Relaxed structures: Sn3Si

Biaxial strain was applied to Sn3Si in the (100) plane. Positive strain is tensile. Indices refer to the conventional cell of the ordered crystal (P-4m2). The atoms and the rest of the lattice relaxed, so that the only stress is the imposed one.

Sn3Si (P-4m2), -1.5% biaxial strain in the (100) plane, relaxed in PBE (Quantum ESPRESSO):
{"group": "Pmm2", "cell": {"a": 4.426, "b": 4.54, "c": 6.277}, "sites": [["Si", "1d", 0.5, 0.5, 0.0019], ["Sn", "1a", 0, 0, 0.5026], ["Sn", "1b", 0, 0.5, 0.7696], ["Sn", "1c", 0.5, 0, 0.2259]]}

Sn3Si (P-4m2), -3% biaxial strain in the (100) plane, relaxed in PBE (Quantum ESPRESSO):
{"group": "Pmm2", "cell": {"a": 4.359, "b": 4.596, "c": 6.181}, "sites": [["Si", "1d", 0.5, 0.5, 0.0044], ["Sn", "1a", 0, 0, 0.5056], ["Sn", "1b", 0, 0.5, 0.7675], ["Sn", "1c", 0.5, 0, 0.2225]]}

Sn3Si (P-4m2), -4.5% biaxial strain in the (100) plane, relaxed in PBE (Quantum ESPRESSO):
{"group": "Pmm2", "cell": {"a": 4.291, "b": 4.651, "c": 6.086}, "sites": [["Si", "1d", 0.5, 0.5, 0.0073], ["Sn", "1a", 0, 0, 0.5083], ["Sn", "1b", 0, 0.5, 0.7653], ["Sn", "1c", 0.5, 0, 0.219]]}

Sn3Si (P-4m2), -4.5% biaxial strain in the (100) plane, other dimensions held, relaxed in PBE (Quantum ESPRESSO):
{"group": "Pmm2", "cell": {"a": 4.291, "b": 4.493, "c": 6.086}, "sites": [["Si", "1d", 0.5, 0.5, 0.0044], ["Sn", "1a", 0, 0, 0.5051], ["Sn", "1b", 0, 0.5, 0.7684], ["Sn", "1c", 0.5, 0, 0.2221]]}
